Relaxed structures: Li3AgCl3Br

Films of Li3AgCl3Br with (100) faces were cut to different thicknesses. Each has the bulk's composition, and bare surfaces. Indices refer to the conventional cell of the ordered crystal (I4mm). The in-plane lattice was held at the bulk's, and all atoms relaxed.

The (100) surface of Li3AgCl3Br (I4mm), 5.2 Å film, relaxed in PBE:
16
Lattice="12.2303 0 0 0 5.1708 0 0 0 15.5855" pbc="T T F"
Cl 5.721 0 6.267
Cl 3.003 2.585 6.425
Br 8.779 2.585 6.404
Cl 11.877 0 6.499
Li 3.423 0 6.729
Li 6.182 2.585 6.7
Li 9.503 0 6.781
Ag 0.432 2.585 6.808
Ag 6.547 0 8.778
Li 3.388 2.585 8.804
Li 0.067 0 8.886
Li 9.538 2.585 8.856
Cl 5.762 2.585 9.086
Br 2.664 0 9.182
Cl 9.118 0 9.161
Cl 11.837 2.585 9.319

The (100) surface of Li3AgCl3Br (I4mm), 7.8 Å film, relaxed in PBE:
24
Lattice="12.2303 0 0 0 5.1708 0 0 0 18.171" pbc="T T F"
Cl 5.831 0 6.437
Cl 11.906 0 6.44
Cl 3.071 2.585 6.479
Br 8.777 2.585 6.455
Ag 0.468 2.585 6.558
Li 3.519 0 6.703
Li 9.543 0 6.673
Li 6.211 2.585 6.698
Br 2.547 0 9.086
Ag 6.47 0 9.086
Cl 9.171 0 9.086
Li 12.064 0 9.086
Li 3.25 2.585 9.086
Cl 5.689 2.585 9.086
Li 9.376 2.585 9.086
Cl 11.78 2.585 9.086
Li 3.519 0 11.468
Li 9.543 0 11.498
Li 6.211 2.585 11.473
Ag 0.468 2.585 11.613
Cl 5.831 0 11.734
Cl 11.906 0 11.731
Cl 3.071 2.585 11.692
Br 8.777 2.585 11.716

The (100) surface of Li3AgCl3Br (I4mm), 10.3 Å film, relaxed in PBE:
32
Lattice="12.2303 0 0 0 5.1708 0 0 0 20.7565" pbc="T T F"
Cl 5.817 0 6.344
Cl 11.906 0 6.467
Cl 3.063 2.585 6.46
Br 8.804 2.585 6.454
Ag 0.464 2.585 6.62
Li 3.512 0 6.707
Li 9.541 0 6.714
Li 6.222 2.585 6.689
Ag 6.529 0 8.934
Li 12.112 0 9.015
Li 3.31 2.585 8.968
Li 9.449 2.585 9.034
Br 2.574 0 9.109
Cl 9.195 0 9.116
Cl 5.727 2.585 9.066
Cl 11.848 2.585 9.171
Cl 5.732 0 11.586
Cl 3.08 2.585 11.64
Br 8.689 2.585 11.648
Li 3.334 0 11.722
Cl 11.842 0 11.69
Li 5.997 2.585 11.741
Li 9.426 0 11.788
Ag 0.414 2.585 11.822
Li 3.425 2.585 14.043
Li 9.627 2.585 14.049
Li 0.107 0 14.067
Ag 6.579 0 14.136
Br 2.689 0 14.303
Cl 9.178 0 14.297
Cl 5.791 2.585 14.29
Cl 11.932 2.585 14.413

The (100) surface of Li3AgCl3Br (I4mm), 12.9 Å film, relaxed in PBE:
40
Lattice="12.2303 0 0 0 5.1708 0 0 0 23.342" pbc="T T F"
Cl 5.827 0 6.384
Cl 11.92 0 6.451
Cl 3.089 2.585 6.482
Br 8.793 2.585 6.454
Ag 0.487 2.585 6.584
Li 3.522 0 6.724
Li 9.553 0 6.7
Li 6.215 2.585 6.702
Ag 6.516 0 8.991
Li 12.096 0 9.042
Li 3.311 2.585 9.026
Li 9.418 2.585 9.045
Br 2.584 0 9.122
Cl 9.193 0 9.108
Cl 5.733 2.585 9.095
Cl 11.823 2.585 9.112
Li 3.413 0 11.671
Cl 5.805 0 11.671
Li 9.474 0 11.671
Cl 11.871 0 11.671
Ag 0.483 2.585 11.671
Cl 3.124 2.585 11.671
Li 6.04 2.585 11.671
Br 8.699 2.585 11.671
Br 2.584 0 14.22
Cl 9.193 0 14.234
Cl 5.733 2.585 14.247
Cl 11.823 2.585 14.23
Li 12.096 0 14.3
Li 3.311 2.585 14.316
Li 9.418 2.585 14.297
Ag 6.516 0 14.351
Li 3.522 0 16.618
Li 9.553 0 16.642
Li 6.215 2.585 16.64
Ag 0.487 2.585 16.758
Cl 11.92 0 16.891
Cl 3.089 2.585 16.86
Br 8.793 2.585 16.888
Cl 5.827 0 16.958
